Relaxed structures: Sn3Si3N8

Biaxial strain was applied to Sn3Si3N8 in the (010) plane. Positive strain is tensile. Indices refer to the conventional cell of the ordered crystal (Pm). The atoms and the rest of the lattice relaxed, so that the only stress is the imposed one.

Sn3Si3N8 (Pm), -1.2% biaxial strain in the (010) plane, relaxed in r2SCAN (VASP):
{"group": "Pm", "cell": {"a": 8.103, "b": 3.158, "c": 8.121, "beta": 118.9}, "sites": [["N", "1a", 0.0602, 0, 0.7299], ["N", "1a", 0.2754, 0, 0.3356], ["N", "1a", 0.6882, 0, 0.325], ["N", "1a", 0.7126, 0, 0.9992], ["N", "1b", 0.3004, 0.5, 0.6454], ["N", "1b", 0.3464, 0.5, 0.9975], ["N", "1b", 0.6546, 0.5, 0.6412], ["N", "1b", 0.9706, 0.5, 0.3033], ["Si", "1a", 0.8427, 0, 0.2388], ["Si", "1b", 0.1742, 0.5, 0.7637], ["Si", "1b", 0.2159, 0.5, 0.4049], ["Sn", "1a", 0.4056, 0, 0.1711], ["Sn", "1a", 0.7753, 0, 0.6011], ["Sn", "1b", 0.5778, 0.5, 0.8434]]}

Sn3Si3N8 (Pm), -1.2% biaxial strain in the (010) plane, relaxed in PBEsol (VASP):
{"group": "Pm", "cell": {"a": 8.102, "b": 3.156, "c": 8.102, "beta": 118.7}, "sites": [["N", "1a", 0.3264, 0, 0.69], ["N", "1a", 0.3336, 0, 0.2758], ["N", "1a", 0.7334, 0, 0.0578], ["N", "1a", 0.9984, 0, 0.7166], ["N", "1b", 0.304, 0.5, 0.9727], ["N", "1b", 0.6346, 0.5, 0.6444], ["N", "1b", 0.6452, 0.5, 0.2992], ["N", "1b", 0.9968, 0.5, 0.3506], ["Si", "1a", 0.2397, 0, 0.8456], ["Si", "1b", 0.4046, 0.5, 0.2186], ["Si", "1b", 0.7636, 0.5, 0.1719], ["Sn", "1a", 0.1717, 0, 0.4087], ["Sn", "1a", 0.6025, 0, 0.7725], ["Sn", "1b", 0.8454, 0.5, 0.5756]]}

Sn3Si3N8 (Pm), +1.2% biaxial strain in the (010) plane, relaxed in r2SCAN (VASP):
{"group": "Pm", "cell": {"a": 8.299, "b": 3.127, "c": 8.318, "beta": 118.9}, "sites": [["N", "1a", 0.0612, 0, 0.721], ["N", "1a", 0.2764, 0, 0.3386], ["N", "1a", 0.6854, 0, 0.3236], ["N", "1a", 0.7025, 0, 0.0017], ["N", "1b", 0.3037, 0.5, 0.6472], ["N", "1b", 0.3367, 0.5, 0.9973], ["N", "1b", 0.6699, 0.5, 0.6515], ["N", "1b", 0.9695, 0.5, 0.3039], ["Si", "1a", 0.8375, 0, 0.237], ["Si", "1b", 0.1782, 0.5, 0.7637], ["Si", "1b", 0.2137, 0.5, 0.407], ["Sn", "1a", 0.4044, 0, 0.1722], ["Sn", "1a", 0.7809, 0, 0.5975], ["Sn", "1b", 0.5801, 0.5, 0.8379]]}

Sn3Si3N8 (Pm), +1.2% biaxial strain in the (010) plane, relaxed in PBEsol (VASP):
{"group": "Pm", "cell": {"a": 8.299, "b": 3.125, "c": 8.299, "beta": 118.7}, "sites": [["N", "1a", 0.0017, 0, 0.7061], ["N", "1a", 0.3248, 0, 0.6868], ["N", "1a", 0.3369, 0, 0.277], ["N", "1a", 0.7235, 0, 0.059], ["N", "1b", 0.3048, 0.5, 0.9713], ["N", "1b", 0.6454, 0.5, 0.6603], ["N", "1b", 0.6468, 0.5, 0.3027], ["N", "1b", 0.9966, 0.5, 0.3412], ["Si", "1a", 0.2383, 0, 0.84], ["Si", "1b", 0.4065, 0.5, 0.2158], ["Si", "1b", 0.7634, 0.5, 0.1763], ["Sn", "1a", 0.1727, 0, 0.4072], ["Sn", "1a", 0.5987, 0, 0.7783], ["Sn", "1b", 0.8398, 0.5, 0.5778]]}

Sn3Si3N8 (Pm), +2.4% biaxial strain in the (010) plane, relaxed in r2SCAN (VASP):
{"group": "Pm", "cell": {"a": 8.398, "b": 3.113, "c": 8.417, "beta": 118.9}, "sites": [["N", "1a", 0.0616, 0, 0.718], ["N", "1a", 0.2765, 0, 0.3399], ["N", "1a", 0.6845, 0, 0.3231], ["N", "1a", 0.6985, 0, 0.0024], ["N", "1b", 0.3049, 0.5, 0.648], ["N", "1b", 0.3329, 0.5, 0.9971], ["N", "1b", 0.6761, 0.5, 0.6557], ["N", "1b", 0.9688, 0.5, 0.3039], ["Si", "1a", 0.8354, 0, 0.236], ["Si", "1b", 0.1798, 0.5, 0.7638], ["Si", "1b", 0.2128, 0.5, 0.4078], ["Sn", "1a", 0.4041, 0, 0.1725], ["Sn", "1a", 0.7831, 0, 0.596], ["Sn", "1b", 0.5811, 0.5, 0.8356]]}

Sn3Si3N8 (Pm), +2.4% biaxial strain in the (010) plane, relaxed in PBEsol (VASP):
{"group": "Pm", "cell": {"a": 8.397, "b": 3.111, "c": 8.398, "beta": 118.7}, "sites": [["N", "1a", 0.0025, 0, 0.7014], ["N", "1a", 0.3241, 0, 0.6857], ["N", "1a", 0.3385, 0, 0.2772], ["N", "1a", 0.72, 0, 0.0597], ["N", "1b", 0.3047, 0.5, 0.9704], ["N", "1b", 0.6477, 0.5, 0.3041], ["N", "1b", 0.6502, 0.5, 0.6677], ["N", "1b", 0.9968, 0.5, 0.3368], ["Si", "1a", 0.2372, 0, 0.8376], ["Si", "1b", 0.4074, 0.5, 0.2146], ["Si", "1b", 0.7637, 0.5, 0.1782], ["Sn", "1a", 0.1731, 0, 0.4066], ["Sn", "1a", 0.5969, 0, 0.781], ["Sn", "1b", 0.8372, 0.5, 0.5791]]}

Sn3Si3N8 (Pm), +2.4% biaxial strain in the (010) plane, other dimensions held, relaxed in r2SCAN (VASP):
{"group": "Pm", "cell": {"a": 8.398, "b": 3.143, "c": 8.417, "beta": 118.9}, "sites": [["N", "1a", 0.0628, 0, 0.718], ["N", "1a", 0.276, 0, 0.3403], ["N", "1a", 0.6841, 0, 0.3229], ["N", "1a", 0.697, 0, 0.0015], ["N", "1b", 0.3053, 0.5, 0.6482], ["N", "1b", 0.3317, 0.5, 0.998], ["N", "1b", 0.6796, 0.5, 0.6575], ["N", "1b", 0.9679, 0.5, 0.3028], ["Si", "1a", 0.8347, 0, 0.2353], ["Si", "1b", 0.1801, 0.5, 0.7641], ["Si", "1b", 0.2121, 0.5, 0.4076], ["Sn", "1a", 0.4031, 0, 0.172], ["Sn", "1a", 0.7838, 0, 0.5964], ["Sn", "1b", 0.582, 0.5, 0.8355]]}

Sn3Si3N8 (Pm), +2.4% biaxial strain in the (010) plane, other dimensions held, relaxed in PBEsol (VASP):
{"group": "Pm", "cell": {"a": 8.397, "b": 3.139, "c": 8.398, "beta": 118.7}, "sites": [["N", "1a", 0.0017, 0, 0.6996], ["N", "1a", 0.324, 0, 0.6854], ["N", "1a", 0.339, 0, 0.2769], ["N", "1a", 0.7197, 0, 0.0608], ["N", "1b", 0.3034, 0.5, 0.9696], ["N", "1b", 0.6478, 0.5, 0.3045], ["N", "1b", 0.6522, 0.5, 0.6712], ["N", "1b", 0.9976, 0.5, 0.3355], ["Si", "1a", 0.2366, 0, 0.8369], ["Si", "1b", 0.4071, 0.5, 0.214], ["Si", "1b", 0.7639, 0.5, 0.1785], ["Sn", "1a", 0.1726, 0, 0.4057], ["Sn", "1a", 0.5973, 0, 0.7816], ["Sn", "1b", 0.8371, 0.5, 0.5799]]}
